Relaxed structures: Nb3Pd2

In Nb3Pd2, every Nb atom was replaced by Mo or W. Each began in the structure of Nb3Pd2, and the atoms and the lattice relaxed within its symmetry.

Nb3Pd2 (I4/mmm), relaxed in PBEsol (Quantum ESPRESSO):
{"group": "I4/mmm", "cell": {"a": 2.772, "c": 20.986}, "sites": [["Nb", "2a", 0, 0, 0], ["Nb", "4e", 0, 0, 0.1952], ["Pd", "4e", 0, 0, 0.4036]]}

Nb3Pd2 (I4/mmm), relaxed in PBEsol+SOC (our DFT code):
{"group": "I4/mmm", "cell": {"a": 2.772, "c": 20.995}, "sites": [["Nb", "2a", 0, 0, 0], ["Nb", "4e", 0, 0, 0.1952], ["Pd", "4e", 0, 0, 0.4036]]}

Nb3Pd2 (I4/mmm), relaxed in rMS-RPBEl (VASP):
{"group": "I4/mmm", "cell": {"a": 2.788, "c": 21.102}, "sites": [["Nb", "2a", 0, 0, 0], ["Nb", "4e", 0, 0, 0.1951], ["Pd", "4e", 0, 0, 0.4037]]}

Mo3Pd2 (I4/mmm), relaxed in PBEsol (Quantum ESPRESSO):
{"group": "I4/mmm", "cell": {"a": 2.671, "c": 20.814}, "sites": [["Mo", "2a", 0, 0, 0], ["Mo", "4e", 0, 0, 0.1969], ["Pd", "4e", 0, 0, 0.4006]]}

Mo3Pd2 (I4/mmm), relaxed in PBEsol+SOC (our DFT code):
{"group": "I4/mmm", "cell": {"a": 2.67, "c": 20.833}, "sites": [["Mo", "2a", 0, 0, 0], ["Mo", "4e", 0, 0, 0.1968], ["Pd", "4e", 0, 0, 0.4006]]}

Mo3Pd2 (I4/mmm), relaxed in rMS-RPBEl (VASP):
{"group": "I4/mmm", "cell": {"a": 2.683, "c": 20.944}, "sites": [["Mo", "2a", 0, 0, 0], ["Mo", "4e", 0, 0, 0.1967], ["Pd", "4e", 0, 0, 0.4007]]}

W3Pd2 (I4/mmm), relaxed in PBEsol (Quantum ESPRESSO):
{"group": "I4/mmm", "cell": {"a": 2.69, "c": 20.839}, "sites": [["Pd", "4e", 0, 0, 0.4001], ["W", "2a", 0, 0, 0], ["W", "4e", 0, 0, 0.1969]]}

W3Pd2 (I4/mmm), relaxed in PBEsol+SOC (our DFT code):
{"group": "I4/mmm", "cell": {"a": 2.692, "c": 20.809}, "sites": [["Pd", "4e", 0, 0, 0.4001], ["W", "2a", 0, 0, 0], ["W", "4e", 0, 0, 0.1969]]}

W3Pd2 (I4/mmm), relaxed in rMS-RPBEl (VASP):
{"group": "I4/mmm", "cell": {"a": 2.697, "c": 20.914}, "sites": [["Pd", "4e", 0, 0, 0.4], ["W", "2a", 0, 0, 0], ["W", "4e", 0, 0, 0.1968]]}

W3Pd2 (I4/mmm), held on the lattice of Nb3Pd2, relaxed in r2SCAN (our DFT code):
{"group": "I4/mmm", "cell": {"a": 2.791, "c": 21.19}, "sites": [["Pd", "4e", 0, 0, 0.3994], ["W", "2a", 0, 0, 0], ["W", "4e", 0, 0, 0.1969]]}

W3Pd2 (I4/mmm), held on the lattice of Nb3Pd2, relaxed in PBEsol (Quantum ESPRESSO):
{"group": "I4/mmm", "cell": {"a": 2.772, "c": 20.986}, "sites": [["Pd", "4e", 0, 0, 0.3998], ["W", "2a", 0, 0, 0], ["W", "4e", 0, 0, 0.1968]]}

W3Pd2 (I4/mmm), held on the lattice of Nb3Pd2, relaxed in PBEsol+SOC (our DFT code):
{"group": "I4/mmm", "cell": {"a": 2.772, "c": 20.995}, "sites": [["Pd", "4e", 0, 0, 0.3997], ["W", "2a", 0, 0, 0], ["W", "4e", 0, 0, 0.197]]}

W3Pd2 (I4/mmm), held on the lattice of Nb3Pd2, relaxed in rMS-RPBEl (VASP):
{"group": "I4/mmm", "cell": {"a": 2.788, "c": 21.1}, "sites": [["Pd", "4e", 0, 0, 0.3995], ["W", "2a", 0, 0, 0], ["W", "4e", 0, 0, 0.1969]]}
